Computed properties of InCrFBrCl (Pmmm)

InCrFBrCl was built from InCrFBr2 (P4/mmm) by making a 1 + 1 superlattice of Br and Cl (100) planes (on the ordered crystal's own axes).

r2SCAN: meta-GGA DFT (VASP), gave the structure
PBEsol: plane-wave DFT (GPAW), relaxed for itself
CHGNet 0.3.0: machine-learned potential, relaxed for itself

Computing times, on virtual CPUs of a shared Intel Xeon server
Method | k-points | One run
r2SCAN (VASP) | 10×7×7 | not given
r2SCAN (GPAW) | 10×7×7 | 3.5 min on 8 CPUs
PBEsol (GPAW) | 10×7×7 | 2.5 min on 4 CPUs
HSE06 (VASP) | 6×4×4 | not given
CHGNet 0.3.0 | n/a | under 1 s on 1 CPU
PBEsol+DMFT (w2dynamics) | 10×8×6 | not given
One run is the wall time to compute the 5-atom cell from scratch, at fixed geometry with those k-points, plus any analysis of its bands, orbitals and charges, which differs between methods. DMFT's k-points and times are for primitive cells, which can have fewer atoms, and one run covers its bands and all the iterations of its loop.

A machine-learned potential finds that this structure, once disturbed, distorts and gains at least 6 meV per atom. r2SCAN often misses the gap of magnetic compounds like this one. The formation energy's elemental references include the Br2 molecule. The density of states is a broadened average over interpolated bands, and can be 20% or more from the value at the Fermi level itself. Bulk InCrFBrCl (1 + 1 superlattice) was computed with parallel spins. At its relaxed geometry under PBEsol, the lower of two antiparallel starts ends about 70 meV per magnetic atom higher, and no other order was tried.

Property | r2SCAN | PBEsol | CHGNet 0.3.0
Formation energy (eV/atom) | −1.529 | −1.184 | n/a
Spin moment per atom (μB) | 0.80 | 0.80 | n/a
Volume per atom (Å³) | 22.31 | 21.21 | 24.71
Bulk modulus (GPa) | n/a | 50 | 28
Density of states within 0.4 eV of E_F (states/eV per atom) | 0.15 | 0.17 | n/a

It has no band gap in r2SCAN, and the states at the Fermi level are mainly Cr d. Dynamical mean-field theory (PBEsol+DMFT in w2dynamics; U = 5.7 eV and J = 0.7 eV on Cr d; a static U of 3 eV on Br p and 4 eV on Cl p and 12 eV on F p) describes the paramagnet at 600 K. Such results depend on U and J, and a gap is typically 0.6 eV off. The paramagnet is an insulator, whose states are 57% Cr d just below the gap and 77% just above. It has a gap of about 1.3 eV and unscreened d moments of up to 3.9 μB.

At 0 K, CHGNet 0.3.0 finds it unstable, with imaginary vibration at the zone centre (down to 36i cm⁻¹).

The crystal is orthorhombic (Pmmm). Its primitive cell in POSCAR format:
InCrFBrCl
1.0
0 -3.9595 0
-5.4342 0 0
0 0 -5.1836
F Cr Cl Br In
1 1 1 1 1
Direct
0 0.5 0.5
0.5 0.5 0.5
0.5 0.5 0
0.5 0 0.5
0 0 0